Computed properties of Ta5Rh4Pt (P4/mmm)

The starting structure is a calculated one from the Alexandria database (agm006111983).

Structure relaxed by r2SCAN in our DFT code. Also run on that structure: the hybrid HSE06 (our DFT code). Relaxed separately: PBEsol (our DFT code) and the machine-learned potential MACE-MPA-0.

Computing times, on virtual CPUs of a shared AMD EPYC server
Method | k-points | One run
r2SCAN (our DFT code) | 12×12×2 | 79 s on 1 CPU
r2SCAN (VASP) | 12×12×2 | not given
PBEsol (our DFT code) | 12×12×2 | 56 s on 1 CPU
r2SCAN (our DFT code, second run) | 12×12×2 | 49 s on 2 CPUs
HSE06 (our DFT code) | 11×11×2 | 39 s on 8 CPUs
HISS (our DFT code) | 11×11×2 | 43 s on 8 CPUs
MACE-MPA-0 | n/a | under 1 s on 1 CPU
One run is the wall time to compute the 10-atom cell from scratch, at fixed geometry with those k-points, plus any analysis of its bands, orbitals and charges, which differs between methods.

HSE06 tends to make a metal's bands too wide and its moments too large, so a GGA is often nearer to measurement. The density of states is a broadened average over interpolated bands, and can be 20% or more from the value at the Fermi level itself.

The crystal is tetragonal (P4/mmm). Its primitive cell in extended XYZ format, in Å:
10
Lattice="2.8417 0 0 0 2.8417 0 0 0 19.4614" pbc="T T T"
Rh 1.421 1.421 1.916
Rh 1.421 1.421 17.546
Rh 1.421 1.421 5.777
Rh 1.421 1.421 13.685
Ta 0 0 0
Ta 0 0 3.841
Ta 0 0 15.621
Ta 0 0 7.687
Ta 0 0 11.774
Pt 1.421 1.421 9.731

Property | Method and value
Formation energy (eV/atom) | r2SCAN gives −0.536, PBEsol gives −0.518, MACE-MPA-0 gives −0.511
Volume per atom (Å³) | r2SCAN gives 15.72, PBEsol gives 15.48, MACE-MPA-0 gives 16.05
Bulk modulus (GPa) | PBEsol gives 262, MACE-MPA-0 gives 239
Density of states at E_F (states/eV per atom) | r2SCAN gives 0.70, HSE06 gives 0.61, PBEsol gives 0.71
Shear modulus (GPa) | PBEsol gives 103, MACE-MPA-0 gives 78
Debye temperature from elasticity (K) | PBEsol gives 337, MACE-MPA-0 gives 297
Highest phonon at Γ (cm⁻¹) | PBEsol gives 201, MACE-MPA-0 gives 173

It has no band gap in r2SCAN, and the states at the Fermi level are mainly Ta d and Rh d. It has none in HSE06 or HISS either.

At 0 K, PBEsol finds no imaginary vibration at the zone centre.